Relaxed structures: AgInGeSe4

One point defect at a time was put into AgInGeSe4: Ag vacancy; In vacancy. The perfect cell has 35 atoms. Its lattice was held, and the atoms relaxed.

AgInGeSe4 (I-4), relaxed in r2SCAN+D3(BJ)-ATM:
{"group": "I-4", "cell": {"a": 5.788, "c": 10.925}, "sites": [["Ag", "2a", 0, 0, 0], ["Ge", "2b", 0, 0, 0.5], ["In", "2c", 0, 0.5, 0.25], ["Se", "8g", 0.2022, 0.2556, 0.6319]]}

A neutral Ag vacancy in AgInGeSe4 (I-4), 35-atom cell, relaxed in r2SCAN:
{"group": "I-4", "cell": {"a": 13.04, "c": 10.994}, "sites": [["Ag", "8g", 0.1013, 0.7008, 0.4995], ["Ge", "2b", 0, 0, 0.5], ["Ge", "8g", 0.1014, 0.7008, 0.0024], ["In", "2d", 0, 0.5, 0.75], ["In", "8g", 0.0965, 0.1998, 0.2436], ["Se", "8g", 0.0335, 0.8583, 0.631], ["Se", "8g", 0.0413, 0.3323, 0.8711], ["Se", "8g", 0.0568, 0.367, 0.3687], ["Se", "8g", 0.0646, 0.8476, 0.1175], ["Se", "8g", 0.2297, 0.2575, 0.6322]]}

A neutral Ag vacancy in AgInGeSe4 (I-4), 35-atom cell, relaxed in PBEsol:
{"group": "I-4", "cell": {"a": 12.736, "c": 10.965}, "sites": [["Ag", "8g", 0.1007, 0.7002, 0.4994], ["Ge", "2b", 0, 0, 0.5], ["Ge", "8g", 0.1017, 0.7009, 0.0015], ["In", "2d", 0, 0.5, 0.75], ["In", "8g", 0.0965, 0.2001, 0.244], ["Se", "8g", 0.0292, 0.8541, 0.6335], ["Se", "8g", 0.0454, 0.3276, 0.8682], ["Se", "8g", 0.0532, 0.3722, 0.366], ["Se", "8g", 0.0674, 0.8526, 0.1176], ["Se", "8g", 0.2255, 0.2529, 0.6349]]}

A neutral Ag vacancy in AgInGeSe4 (I-4), 35-atom cell, relaxed in r2SCAN+D3(BJ)-ATM:
{"group": "I-4", "cell": {"a": 12.943, "c": 10.925}, "sites": [["Ag", "8g", 0.1007, 0.7005, 0.4992], ["Ge", "2b", 0, 0, 0.5], ["Ge", "8g", 0.1016, 0.7013, 0.0022], ["In", "2d", 0, 0.5, 0.75], ["In", "8g", 0.0965, 0.1995, 0.2436], ["Se", "8g", 0.0318, 0.8574, 0.6319], ["Se", "8g", 0.042, 0.3309, 0.8701], ["Se", "8g", 0.0568, 0.3687, 0.3672], ["Se", "8g", 0.0651, 0.8498, 0.1169], ["Se", "8g", 0.2285, 0.2565, 0.6334]]}

A neutral In vacancy in AgInGeSe4 (I-4), 35-atom cell, spin-polarized, relaxed in r2SCAN:
{"group": "C2", "cell": {"a": 18.441, "b": 10.994, "c": 13.04, "beta": 135.0}, "sites": [["Ag", "2b", 0, 0.1992, 0.5], ["Ag", "4c", 0.1133, 0.6945, 0.3096], ["Ag", "4c", 0.2078, 0.2081, 0.1095], ["Ge", "2b", 0, 0.6955, 0.5], ["Ge", "4c", 0.102, 0.2106, 0.2828], ["Ge", "4c", 0.1922, 0.6982, 0.0954], ["In", "4c", 0.1048, 0.4461, 0.8023], ["In", "4c", 0.1848, 0.9607, 0.5819], ["Se", "4c", 0.0269, 0.0855, 0.939], ["Se", "4c", 0.0278, 0.8228, 0.3825], ["Se", "4c", 0.0556, 0.5642, 0.9165], ["Se", "4c", 0.0636, 0.3208, 0.3967], ["Se", "4c", 0.1258, 0.8248, 0.1566], ["Se", "4c", 0.1429, 0.5637, 0.6696], ["Se", "4c", 0.1444, 0.3535, 0.1982], ["Se", "4c", 0.1586, 0.0742, 0.7295], ["Se", "4c", 0.228, 0.8272, 0.9877], ["Se", "4c", 0.2335, 0.0681, 0.4574]]}

A neutral In vacancy in AgInGeSe4 (I-4), 35-atom cell, spin-polarized, relaxed in PBEsol (doubtful: this method may have relaxed the cell to another structure than the given one):
{"group": "C2", "cell": {"a": 18.012, "b": 10.965, "c": 12.736, "beta": 135.0}, "sites": [["Ag", "2b", 0, 0.1961, 0.5], ["Ag", "4c", 0.1101, 0.7021, 0.301], ["Ag", "4c", 0.2009, 0.2009, 0.1061], ["Ge", "2b", 0, 0.6962, 0.5], ["Ge", "4c", 0.0988, 0.2047, 0.2815], ["Ge", "4c", 0.2031, 0.7043, 0.1074], ["In", "4c", 0.1019, 0.4514, 0.8048], ["In", "4c", 0.1891, 0.9582, 0.5898], ["Se", "4c", 0.0272, 0.8256, 0.3779], ["Se", "4c", 0.0295, 0.0666, 0.9401], ["Se", "4c", 0.0539, 0.574, 0.9254], ["Se", "4c", 0.067, 0.3226, 0.4052], ["Se", "4c", 0.134, 0.3516, 0.1847], ["Se", "4c", 0.146, 0.5614, 0.6705], ["Se", "4c", 0.1514, 0.0653, 0.7309], ["Se", "4c", 0.1717, 0.8395, 0.2129], ["Se", "4c", 0.2299, 0.8272, 0.9805], ["Se", "4c", 0.2409, 0.0689, 0.4658]]}

A neutral In vacancy in AgInGeSe4 (I-4), 35-atom cell, spin-polarized, relaxed in r2SCAN+D3(BJ)-ATM:
{"group": "C2", "cell": {"a": 18.304, "b": 10.925, "c": 12.943, "beta": 135.0}, "sites": [["Ag", "2b", 0, 0.1997, 0.5], ["Ag", "4c", 0.1138, 0.6952, 0.3105], ["Ag", "4c", 0.207, 0.2065, 0.1079], ["Ge", "2b", 0, 0.6954, 0.5], ["Ge", "4c", 0.102, 0.2096, 0.2827], ["Ge", "4c", 0.1928, 0.6993, 0.0959], ["In", "4c", 0.1041, 0.4465, 0.802], ["In", "4c", 0.1851, 0.9607, 0.5832], ["Se", "4c", 0.0266, 0.824, 0.3807], ["Se", "4c", 0.0273, 0.0822, 0.9386], ["Se", "4c", 0.0546, 0.5649, 0.9172], ["Se", "4c", 0.0656, 0.3217, 0.3994], ["Se", "4c", 0.1294, 0.8277, 0.1616], ["Se", "4c", 0.1428, 0.3536, 0.1955], ["Se", "4c", 0.1436, 0.5624, 0.669], ["Se", "4c", 0.1577, 0.0733, 0.7311], ["Se", "4c", 0.2269, 0.829, 0.9856], ["Se", "4c", 0.2343, 0.0662, 0.4574]]}
